Crystal record: AlInGa6P4As4 (P1)

AlInGa6P4As4 was derived from InGa3P2As2 (Cm; itself made from Ga2PAs by substitution) by replacing 50% of the In by Al in an ordered pattern.

PBEsol: plane-wave DFT (VASP), gave the structure
HSE03: hybrid DFT (VASP), at the PBEsol geometry
PET-MAD-S 1.6+D3(BJ): machine-learned potential, relaxed for itself

Computing times, on virtual CPUs of a shared server
Method | k-points | One run
PBEsol (VASP) | 4×4×4 | not given
r2SCAN (GPAW) | 4×4×4 | 18 min on 8 CPUs
HSE03 (VASP) | 2×2×2 | not given
PET-MAD-S 1.6+D3(BJ) | n/a | under 1 s on 1 CPU
One run is the wall time to compute the 16-atom cell from scratch, at fixed geometry with those k-points, plus any analysis of its bands, orbitals and charges, which differs between methods.

The formation energy's elemental references include orthorhombic P.

The crystal is triclinic (P1). Its primitive cell in fractional coordinates:
a, b, c = 6.863, 7.923, 7.931 Å; α, β, γ = 119.96°, 106.74°, 73.23°
P 0.8775 0.1868 0.8142
P 0.8709 0.6964 0.8264
P 0.8677 0.6954 0.3038
P 0.8705 0.1733 0.3029
Ga 0.9921 0.0012 0.9988
Ga 0.9916 0.5019 0.999
Ga 0.512 0.2467 0.7538
Ga 0.5081 0.7529 0.7552
Ga 0.5032 0.7504 0.2495
Ga 0.5074 0.2452 0.247
As 0.3742 0.9378 0.5626
As 0.3961 0.434 0.566
As 0.3692 0.9384 0.0615
As 0.3736 0.4377 0.0622
Al 0.9912 0.0012 0.4983
In 0.9946 0.5008 0.4989

Method | Band gap (eV) | Formation energy (eV/atom) | Volume per atom (Å³) | Bulk modulus (GPa)
PBEsol | 0.97 | −0.346 | 22.02 | n/a
HSE03 | 1.78 | n/a | n/a | n/a
PET-MAD-S 1.6+D3(BJ) | n/a | −0.476 | 21.84 | 72

In PBEsol the gap is direct in this ordered cell; the valence edge is mainly As p and P p; the conduction edge is mainly Ga s and As s. Local-orbital PBE in the program CP2K has no result, as its relaxation didn't settle in 14 steps.

At 0 K, PET-MAD-S 1.6+D3(BJ) finds no imaginary vibration in a supercell of 32 atoms.